Monoclinic PtCoNi2B4 from first principles

PtCoNi2B4 was modelled from FeCoNi2B4 (Pm; itself made from FeB by substitution) by replacing Fe by Pt.

Method
VASP relaxed the cell in PBEsol, with PBE PAW potentials (B, Co, Ni, Pt), a 520 eV cutoff, Gaussian smearing of 0.1 eV. A copy was also relaxed with the machine-learned potential PET-OMat-S.

Computing times, on virtual CPUs of a shared Intel Xeon server
Method | k-points | One run
PBEsol (VASP) | 9×12×7 | not given
r2SCAN (Quantum ESPRESSO) | 9×12×7 | 5.8 min on 16 CPUs
PET-OMat-S | n/a | under 1 s on 1 CPU
One run is the wall time to compute the 8-atom cell from scratch, at fixed geometry with those k-points, plus any analysis of its bands, orbitals and charges, which differs between methods.

The properties listed below are for a state with no moment on Co or Ni. The density of states is a broadened average over interpolated bands, and can be 20% or more from the value at the Fermi level itself.

Structure
The crystal is monoclinic (Pm). Its primitive cell in extended XYZ format, in Å:
8
Lattice="3.9483 0 0.0503 0 -3.033 0 0.0181 0 -5.6869" pbc="T T T"
B 3.496 -1.516 -0.037
B 0.513 0 -5.405
B 1.486 0 -2.776
B 2.417 -1.516 -3.111
Pt 3.492 0 -1.794
Co 0.487 -1.516 -3.909
Ni 1.505 -1.516 -0.85
Ni 2.469 0 -4.663

Properties
Formation energy (eV/atom): PBEsol gives −0.241, PET-OMat-S gives −0.178
Volume per atom (Å³): PBEsol gives 8.51, PET-OMat-S gives 8.72
Bulk modulus (GPa): PET-OMat-S gives 268
Density of states at E_F (states/eV per atom): PBEsol gives 0.51

It has no band gap in PBEsol, and the states at the Fermi level are mainly Ni d and Co d. All-electron PBEsol in the program Elk has no result, as it failed a test of convergence.

Stability
At 0 K, PET-OMat-S finds no imaginary vibration in a supercell of 32 atoms.